Computed properties of CoAgCu2Al6 (P3m1)

The starting structure is that of CoCu3Al6 (P3m1), with 1/3 of the Cu replaced by Ag in one ordered arrangement.

How was it computed?
We optimised the atoms and lattice with plane-wave PBEsol in VASP, keeping the symmetry. For comparison we relaxed it with the machine-learned potential SevenNet-l3i5.

Computing times, on virtual CPUs of a shared server
Method | k-points | One run
PBEsol (VASP) | 9×9×3 | 2.1 min on 1 CPU
r2SCAN (VASP) | 9×9×3 | 5.6 min on 2 CPUs
SevenNet-l3i5 | n/a | under 1 s on 1 CPU
One run is the wall time to compute the 10-atom cell from scratch, at fixed geometry with those k-points, plus any analysis of its bands, orbitals and charges, which differs between methods.

The properties listed below are for a state with no moment on Co. The density of states is a broadened average over interpolated bands, and can be 20% or more from the value at the Fermi level itself.

Where are the atoms?
data_CoAgCu2Al6
_symmetry_space_group_name_H-M 'P3m1'
_symmetry_Int_Tables_number 156
_cell_length_a 4.138
_cell_length_b 4.138
_cell_length_c 10.017
_cell_angle_alpha 90
_cell_angle_beta 90
_cell_angle_gamma 120
loop_
_atom_site_label
_atom_site_fract_x
_atom_site_fract_y
_atom_site_fract_z
Al1 0 0 0.1939
Al2 0 0 0.6627
Al3 0.3333 0.6667 0.3293
Al4 0.3333 0.6667 0.8139
Al5 0.6667 0.3333 0.0296
Al6 0.6667 0.3333 0.4699
Co1 0 0 0.4283
Cu1 0.3333 0.6667 0.0793
Cu2 0.3333 0.6667 0.5711
Ag1 0 0 0.9219

What is known of its stability?
At 0 K, SevenNet-l3i5 finds no imaginary vibration in a supercell of 40 atoms.

What does the calculation predict?
Method | Formation energy (eV/atom) | Volume per atom (Å³) | Bulk modulus (GPa) | Density of states at E_F (states/eV per atom)
PBEsol | −0.259 | 14.86 | n/a | 0.20
SevenNet-l3i5 | −0.251 | 15.40 | 106 | n/a

It has no band gap in PBEsol. The force field EAM has no result, as it relaxes the crystal to another structure.